Computed properties of Sr2TeH2 (I4/mmm)

This crystal was modelled from Ca2TeH2 (I4/mmm) by replacing Ca by Sr.

We optimised the atoms and lattice with plane-wave r2SCAN in VASP, keeping the symmetry. We then ran the hybrid HSE06 (VASP) on the result.

Computing times, on virtual CPUs of a shared Intel Xeon server
Method | k-points | One run
r2SCAN (VASP) | 7×7×7 | not given
MS2 (GPAW) | 7×7×7 | 8 min on 2 CPUs
r2SCAN-L (VASP) | 7×7×7 | not given
PBEsol0 (VASP) | 4×4×4 | not given
HSE06 (VASP) | 8×8×8 | not given
RPA@r2SCAN (VASP) | n/a | not given
One run is the wall time to compute the 5-atom cell from scratch, at fixed geometry with those k-points, plus any analysis of its bands, orbitals and charges, which differs between methods. HSE06 (VASP) takes its exact exchange from every second k-point along each axis. The RPA's time for a cell covers about twenty starts of its program, on the primitive cell and several k-meshes, which count as one run.

Spin-orbit coupling is left out of the gap, though the crystal holds Te. A mobility here is the drift mobility that phonons alone allow, with no impurities, defects or alloy disorder; a Hall mobility can be 0.6 to 2 times that. It is from the Boltzmann equation at the r2SCAN geometry, with bands fitted to a separate HSE06 run and spin–orbit coupling added. The phonons and couplings are PBEsol's, as the program for them takes no meta-GGA. The phonons are adjusted to match the speeds of sound and zone-centre vibrations of r2SCAN (VASP), and PBEsol's permittivity is lowered by a rule tuned to measured ones. In tests with r2SCAN the mobility was 0.7 to 1.2 times the highest measured one for the purest crystals (Si, Ge, GaAs and InP). Across 33 crystals this ratio was typically 1.3, as it was with PBEsol, and between 0.8 and 5 in four cases out of five. A change of under about 10% can be numerical. For electrons, two kinds of valley lie so close in energy that HSE06's usual error could change the mobility greatly.

The crystal is tetragonal (I4/mmm). Its primitive cell in JSON:
{"lattice_angstrom": [[0.0, -4.1725, 0.0], [-4.1725, 0.0, 0.0], [2.0862, -2.0862, -6.5203]], "species": ["H", "H", "Sr", "Sr", "Te"], "fractional": [[0.75, 0.75, 0.5], [0.25, 0.25, 0.5], [0.3541, 0.6459, 0.2918], [0.6459, 0.3541, 0.7082], [0.0, 0.0, 0.0]]}

At 0 K, r2SCAN finds no imaginary vibration at the zone centre. The RPA's numerical error is about 5 meV per atom in a crystal with a clear gap and 15 in one without, or at times three times that, so it doesn't resolve smaller differences. In RPA@r2SCAN (VASP), at the r2SCAN geometry, this crystal's formation energy from the elements is −1.199 eV/atom.

Property | r2SCAN | HSE06
Band gap (eV) | 2.06 | 2.38
Formation energy (eV/atom) | −1.206 | n/a
Volume per atom (Å³) | 22.70 | n/a
Electron mobility at 300 K (mean over directions), in cm²/(V s) | 80.9 | n/a

In r2SCAN the gap is indirect; the valence edge is mainly Te p. PBEsol+SOC in the program GPAW disagrees on the band gap, giving 1.46 eV.